Relaxed structures: Sb2Te3

In a sheet of Sb2Te3, a fraction x of the Te atoms was replaced by S. Every composition used one cell of 10 atoms with 6 of these sites, and the atoms and the in-plane lattice relaxed.

A sheet of Sb2Te2S, relaxed in LDA (VASP):
10
Lattice="10.4156 0 0 0 4.0551 0 0 0 19.2256" pbc="T T F"
S 8.515 3.041 6.87
Te 5.088 1.014 7.652
Sb 9.928 1.014 7.747
Te 1.71 3.041 8.917
Sb 6.77 3.041 8.9
Sb 3.645 1.014 10.326
Te 8.705 1.014 10.308
Sb 0.487 3.041 11.479
Te 5.327 3.041 11.574
S 1.901 1.014 12.356

A sheet of Sb2TeS2, relaxed in LDA (VASP):
10
Lattice="10.2827 0 0 0 3.9252 0 0 0 19.0112" pbc="T T F"
S 8.284 2.944 6.695
Sb 9.693 0.981 7.625
S 5.108 0.981 7.92
Te 1.721 2.944 8.772
Sb 6.586 2.944 8.873
Sb 3.697 0.981 10.138
Te 8.561 0.981 10.239
S 5.175 2.944 11.091
Sb 0.59 2.944 11.386
S 1.999 0.981 12.316

A sheet of Sb4TeS5, relaxed in LDA (VASP):
10
Lattice="10.3776 0 0 0 3.8604 0 0 0 18.8325" pbc="T T F"
S 8.549 2.895 6.775
S 5.426 0.965 7.593
Sb 9.948 0.965 7.783
Sb 6.681 2.895 8.712
S 1.391 2.895 9.071
Sb 3.53 0.965 9.769
Te 8.653 0.965 10.304
S 4.906 2.895 10.796
Sb 0.564 2.895 11.354
S 2.241 0.965 12.006
